Relaxed structures: WFeCo2

In WFeCo2, one W atom in 8 was replaced by Ti or Mo. All runs used one cell of 32 atoms, in which the atoms and the lattice relaxed.

WFeCo2 (P4/mmm), relaxed in HSE06:
{"group": "P4/mmm", "cell": {"a": 3.52, "c": 3.595}, "sites": [["Co", "2e", 0, 0.5, 0.5], ["Fe", "1c", 0.5, 0.5, 0], ["W", "1a", 0, 0, 0]]}

WFeCo2 (P4/mmm), relaxed in HISS:
{"group": "P4/mmm", "cell": {"a": 3.512, "c": 3.563}, "sites": [["Co", "2e", 0, 0.5, 0.5], ["Fe", "1c", 0.5, 0.5, 0], ["W", "1a", 0, 0, 0]]}

Ti substituting for W in WFeCo2 (P4/mmm), 1 in 8, relaxed in r2SCAN:
{"group": "I4/mmm", "cell": {"a": 9.991, "c": 7.226}, "sites": [["Co", "16k", 0.1249, 0.3751, 0.25], ["Co", "16m", 0.1255, 0.1255, 0.2512], ["Fe", "8i", 0, 0.2512, 0], ["Fe", "8j", 0, 0.2503, 0.5], ["Ti", "2a", 0, 0, 0], ["W", "2b", 0, 0, 0.5], ["W", "4c", 0, 0.5, 0], ["W", "8h", 0.2496, 0.2496, 0]]}

Ti substituting for W in WFeCo2 (P4/mmm), 1 in 8, relaxed in PBEsol:
{"group": "I4/mmm", "cell": {"a": 9.971, "c": 7.196}, "sites": [["Co", "16k", 0.1249, 0.3751, 0.25], ["Co", "16m", 0.1255, 0.1255, 0.251], ["Fe", "8i", 0, 0.2511, 0], ["Fe", "8j", 0, 0.2502, 0.5], ["Ti", "2a", 0, 0, 0], ["W", "2b", 0, 0, 0.5], ["W", "4c", 0, 0.5, 0], ["W", "8h", 0.2497, 0.2497, 0]]}

Ti substituting for W in WFeCo2 (P4/mmm), 1 in 8, relaxed in HSE06:
{"group": "I4/mmm", "cell": {"a": 9.957, "c": 7.179}, "sites": [["Co", "16k", 0.1248, 0.3752, 0.25], ["Co", "16m", 0.1254, 0.1254, 0.251], ["Fe", "8i", 0, 0.2513, 0], ["Fe", "8j", 0, 0.2505, 0.5], ["Ti", "2a", 0, 0, 0], ["W", "2b", 0, 0, 0.5], ["W", "4c", 0, 0.5, 0], ["W", "8h", 0.2495, 0.2495, 0]]}

Mo substituting for W in WFeCo2 (P4/mmm), 1 in 8, relaxed in r2SCAN:
{"group": "I4/mmm", "cell": {"a": 9.982, "c": 7.244}, "sites": [["Co", "16k", 0.125, 0.375, 0.25], ["Co", "16m", 0.1249, 0.1249, 0.2499], ["Fe", "8i", 0, 0.2495, 0], ["Fe", "8j", 0, 0.2501, 0.5], ["Mo", "2a", 0, 0, 0], ["W", "2b", 0, 0, 0.5], ["W", "4c", 0, 0.5, 0], ["W", "8h", 0.25, 0.25, 0]]}

Mo substituting for W in WFeCo2 (P4/mmm), 1 in 8, relaxed in PBEsol:
{"group": "I4/mmm", "cell": {"a": 9.963, "c": 7.213}, "sites": [["Co", "16k", 0.125, 0.375, 0.25], ["Co", "16m", 0.1249, 0.1249, 0.2498], ["Fe", "8i", 0, 0.2494, 0], ["Fe", "8j", 0, 0.2501, 0.5], ["Mo", "2a", 0, 0, 0], ["W", "2b", 0, 0, 0.5], ["W", "4c", 0, 0.5, 0], ["W", "8h", 0.25, 0.25, 0]]}

Mo substituting for W in WFeCo2 (P4/mmm), 1 in 8, relaxed in HSE06:
{"group": "I4/mmm", "cell": {"a": 9.954, "c": 7.185}, "sites": [["Co", "16k", 0.125, 0.375, 0.25], ["Co", "16m", 0.1249, 0.1249, 0.2498], ["Fe", "8i", 0, 0.2494, 0], ["Fe", "8j", 0, 0.25, 0.5], ["Mo", "2a", 0, 0, 0], ["W", "2b", 0, 0, 0.5], ["W", "4c", 0, 0.5, 0], ["W", "8h", 0.2499, 0.2499, 0]]}

Mo substituting for W in WFeCo2 (P4/mmm), 1 in 8, relaxed in HISS:
{"group": "I4/mmm", "cell": {"a": 9.928, "c": 7.125}, "sites": [["Co", "16k", 0.125, 0.375, 0.25], ["Co", "16m", 0.1249, 0.1249, 0.2498], ["Fe", "8i", 0, 0.2495, 0], ["Fe", "8j", 0, 0.2499, 0.5], ["Mo", "2a", 0, 0, 0], ["W", "2b", 0, 0, 0.5], ["W", "4c", 0, 0.5, 0], ["W", "8h", 0.2499, 0.2499, 0]]}
